Tetragonal Fe8SbAs3 from first principles

This crystal was built from Fe2As (P4/nmm) by replacing 25% of the As by Sb in an ordered pattern.

How was it computed?
The DFT code relaxed the cell in r2SCAN, with the DFT code's soft PAW datasets, plane waves to 500 eV, Gaussian smearing of 0.1 eV. A copy was also relaxed with the hybrid HSE06.

Computing times, on virtual CPUs of a shared AMD EPYC server
Method | k-points | One run
r2SCAN | 6×6×6 | 4.1 min on 1 CPU
r2SCAN+rVV10 | 6×6×6 | 3.4 min on 4 CPUs
HSE06 | 6×6×6 | 3.5 min on 16 CPUs
PBEsol+DMFT (w2dynamics) | 6×6×6 | not given
One run is the wall time to compute the 12-atom cell from scratch, at fixed geometry with those k-points, plus any analysis of its bands, orbitals and charges, which differs between methods. DMFT's k-points and times are for primitive cells, which can have fewer atoms, and one run covers its bands and all the iterations of its loop.

r2SCAN tends to overstate a metal's moments. HSE06 tends to make a metal's bands too wide and its moments too large, so a GGA is often nearer to measurement. Bulk Fe8SbAs3 was computed with parallel spins. At its relaxed geometry under PBEsol, the lower of two antiparallel starts ends within 15 meV per magnetic atom, so the true order is left open. That test may not hold for r2SCAN, which finds much larger moments.

Where are the atoms?
data_Fe8SbAs3
_symmetry_space_group_name_H-M 'I4mm'
_symmetry_Int_Tables_number 107
_cell_length_a 5.496
_cell_length_b 5.496
_cell_length_c 11.653
_cell_angle_alpha 90
_cell_angle_beta 90
_cell_angle_gamma 90
loop_
_atom_site_label
_atom_site_fract_x
_atom_site_fract_y
_atom_site_fract_z
Fe1 0.2512 0.2512 0.2519
Fe2 0 0 0.8767
Fe3 0 0 0.3869
Fe4 0 0.5 0.117
Sb1 0 0 0.0994
As1 0 0 0.6121
As2 0 0.5 0.3916

What does the calculation predict?
Property | r2SCAN | HSE06
Formation energy (eV/atom) | 0.011 | −0.052
Spin moment per atom (μB) | 1.82 | 2.06
Volume per atom (Å³) | 14.67 | 15.20

It has no band gap in r2SCAN, and the states at the Fermi level are mainly Fe d. It has none in HSE06 either. PBEsol in a DFT program disagrees on the volume per atom, giving 12.95 Å³. The machine-learned potential SevenNet-l3i5 disagrees on the volume per atom, giving 13.29 Å³. Dynamical mean-field theory (PBEsol+DMFT in w2dynamics; U = 6.6 eV and J = 0.82 eV on Fe d; a static U of 2 eV on As p and 2 eV on Sb p) describes the paramagnet at 600 K. Such results depend on U and J, and some true Mott insulators stay metals. The paramagnet is a bad metal, in which d electrons of Fe scatter too strongly to form quasiparticles, so it has no mass enhancement. It has unscreened d moments of up to 2.5 μB.

What is known of its stability?
At 0 K, r2SCAN finds no imaginary vibration at the zone centre, though the machine-learned potential SevenNet-l3i5 finds it unstable, with imaginary vibration at the zone centre (down to 48i cm⁻¹). Its r2SCAN energy of mixing from Fe2As and Fe2Sb in the P4/nmm structure is +24 meV/atom.